Relaxed structures: TiPtSi2

Films of TiPtSi2 with (100) faces were cut to different thicknesses. Each has the bulk's composition, and bare surfaces. Indices refer to the conventional cell of the ordered crystal (Pmn21). The in-plane lattice was held at the bulk's, and all atoms relaxed.

The (100) surface of TiPtSi2 (Pmn21), 4.0 Å film, relaxed in PBE (VASP):
8
Lattice="5.6573 0 0 0 5.11 0 0 0 15.0207" pbc="T T F"
Si 2.137 0.585 6.364
Si 4.292 1.919 6.443
Pt 2.267 3.253 6.428
Ti 5.103 4.463 6.89
Ti 0.554 1.908 8.131
Pt 3.391 0.698 8.593
Si 1.366 4.474 8.578
Si 3.521 3.14 8.656
